Relaxed structures: Al2Cu

In Al2Cu, every Al atom was replaced by Co, Nb, Ru or Ta. Each began in the structure of Al2Cu, and the atoms and the lattice relaxed within its symmetry.

Al2Cu (P4/mmm), unstable to distortion according to a learned potential, relaxed in PBE (VASP):
{"group": "P4/mmm", "cell": {"a": 4.125, "c": 2.883}, "sites": [["Al", "2e", 0, 0.5, 0.5], ["Cu", "1a", 0, 0, 0]]}

Al2Cu (P4/mmm), unstable to distortion according to a learned potential, relaxed in r2SCAN+rVV10 (VASP):
{"group": "P4/mmm", "cell": {"a": 4.079, "c": 2.844}, "sites": [["Al", "2e", 0, 0.5, 0.5], ["Cu", "1a", 0, 0, 0]]}

Al2Cu (P4/mmm), unstable to distortion according to a learned potential, relaxed in revPBE (SIESTA):
{"group": "P4/mmm", "cell": {"a": 4.163, "c": 2.904}, "sites": [["Al", "2e", 0, 0.5, 0.5], ["Cu", "1a", 0, 0, 0]]}

Co2Cu (P4/mmm), spin-polarized, unstable to distortion according to a learned potential, relaxed in PBE (VASP):
{"group": "P4/mmm", "cell": {"a": 4.037, "c": 2.527}, "sites": [["Co", "2e", 0, 0.5, 0.5], ["Cu", "1a", 0, 0, 0]]}

Co2Cu (P4/mmm), spin-polarized, unstable to distortion according to a learned potential, relaxed in revPBE (SIESTA):
{"group": "P4/mmm", "cell": {"a": 4.073, "c": 2.541}, "sites": [["Co", "2e", 0, 0.5, 0.5], ["Cu", "1a", 0, 0, 0]]}

Nb2Cu (P4/mmm), unstable to distortion according to a learned potential, relaxed in PBE (VASP):
{"group": "P4/mmm", "cell": {"a": 4.215, "c": 3.067}, "sites": [["Cu", "1a", 0, 0, 0], ["Nb", "2e", 0, 0.5, 0.5]]}

Nb2Cu (P4/mmm), unstable to distortion according to a learned potential, relaxed in revPBE (SIESTA):
{"group": "P4/mmm", "cell": {"a": 4.24, "c": 3.082}, "sites": [["Cu", "1a", 0, 0, 0], ["Nb", "2e", 0, 0.5, 0.5]]}

Ru2Cu (P4/mmm), unstable to distortion according to a learned potential, relaxed in PBE (VASP):
{"group": "P4/mmm", "cell": {"a": 4.317, "c": 2.504}, "sites": [["Cu", "1a", 0, 0, 0], ["Ru", "2e", 0, 0.5, 0.5]]}

Ru2Cu (P4/mmm), unstable to distortion according to a learned potential, relaxed in revPBE (SIESTA):
{"group": "P4/mmm", "cell": {"a": 4.352, "c": 2.518}, "sites": [["Cu", "1a", 0, 0, 0], ["Ru", "2e", 0, 0.5, 0.5]]}

Ta2Cu (P4/mmm), unstable to distortion according to a learned potential, relaxed in PBE (VASP):
{"group": "P4/mmm", "cell": {"a": 4.209, "c": 3.067}, "sites": [["Cu", "1a", 0, 0, 0], ["Ta", "2e", 0, 0.5, 0.5]]}

Ta2Cu (P4/mmm), unstable to distortion according to a learned potential, relaxed in r2SCAN+rVV10 (VASP):
{"group": "P4/mmm", "cell": {"a": 4.177, "c": 3.039}, "sites": [["Cu", "1a", 0, 0, 0], ["Ta", "2e", 0, 0.5, 0.5]]}

Ta2Cu (P4/mmm), unstable to distortion according to a learned potential, relaxed in revPBE (SIESTA):
{"group": "P4/mmm", "cell": {"a": 4.227, "c": 3.075}, "sites": [["Cu", "1a", 0, 0, 0], ["Ta", "2e", 0, 0.5, 0.5]]}

Ru2Cu (P4/mmm), held on the lattice of Al2Cu, spin-polarized, relaxed in PBE (VASP):
{"group": "P4/mmm", "cell": {"a": 4.125, "c": 2.883}, "sites": [["Cu", "1a", 0, 0, 0], ["Ru", "2e", 0, 0.5, 0.5]]}

Ru2Cu (P4/mmm), held on the lattice of Al2Cu, spin-polarized, relaxed in revPBE (SIESTA) (doubtful):
{"group": "P4/mmm", "cell": {"a": 4.163, "c": 2.904}, "sites": [["Cu", "1a", 0, 0, 0], ["Ru", "2e", 0, 0.5, 0.5]]}
